Relaxed structures: CdZn2O3

The amount of N in CdZn2O3 was varied, by putting it in place of one O atom (site 2 of 4) in cells of 48 and 12 atoms. In each cell the atoms and the lattice relaxed.

CdZn2O3 (R3), relaxed in PBEsol (VASP):
{"group": "R3", "cell": {"a": 5.801, "c": 16.289}, "sites": [["Cd", "3a", 0, 0, 0.3411], ["Cd", "3a", 0, 0, 0.6572], ["O", "3a", 0, 0, 0.2051], ["O", "3a", 0, 0, 0.523], ["O", "3a", 0, 0, 0.8751], ["O", "9b", 0.0329, 0.6798, 0.7132], ["Zn", "3a", 0, 0, 0.9984], ["Zn", "9b", 0.0121, 0.6775, 0.8333]]}

CdZn2O3 (R3), relaxed in LDA (CP2K):
{"group": "R3", "cell": {"a": 5.729, "c": 16.196}, "sites": [["Cd", "3a", 0, 0, 0.3409], ["Cd", "3a", 0, 0, 0.6563], ["O", "3a", 0, 0, 0.2051], ["O", "3a", 0, 0, 0.5225], ["O", "3a", 0, 0, 0.8756], ["O", "9b", 0.0338, 0.6807, 0.7138], ["Zn", "3a", 0, 0, 0.9981], ["Zn", "9b", 0.0122, 0.6781, 0.8332]]}

N substituting for O (site 2 of 4) in CdZn2O3 (R3), 4.17% N, spin-polarized, relaxed in PBEsol (VASP):
{"group": "R3", "cell": {"a": 11.581, "c": 16.305}, "sites": [["Cd", "3a", 0, 0, 0.3428], ["Cd", "3a", 0, 0, 0.6585], ["Cd", "9b", 0.0029, 0.5006, 0.6568], ["Cd", "9b", 0.1678, 0.336, 0.6731], ["N", "3a", 0, 0, 0.8753], ["O", "3a", 0, 0, 0.2072], ["O", "3a", 0, 0, 0.5237], ["O", "9b", 0.0003, 0.5011, 0.8755], ["O", "9b", 0.0004, 0.4995, 0.204], ["O", "9b", 0.0063, 0.1547, 0.0484], ["O", "9b", 0.0068, 0.6574, 0.0462], ["O", "9b", 0.0086, 0.1832, 0.38], ["O", "9b", 0.1665, 0.3342, 0.8563], ["O", "9b", 0.1706, 0.4888, 0.379], ["Zn", "3a", 0, 0, 0.9942], ["Zn", "9b", 0.0006, 0.5006, 0.9986], ["Zn", "9b", 0.0015, 0.6723, 0.4997], ["Zn", "9b", 0.0054, 0.1654, 0.1677], ["Zn", "9b", 0.1608, 0.4938, 0.1668], ["Zn", "9b", 0.1617, 0.0056, 0.8331]]}
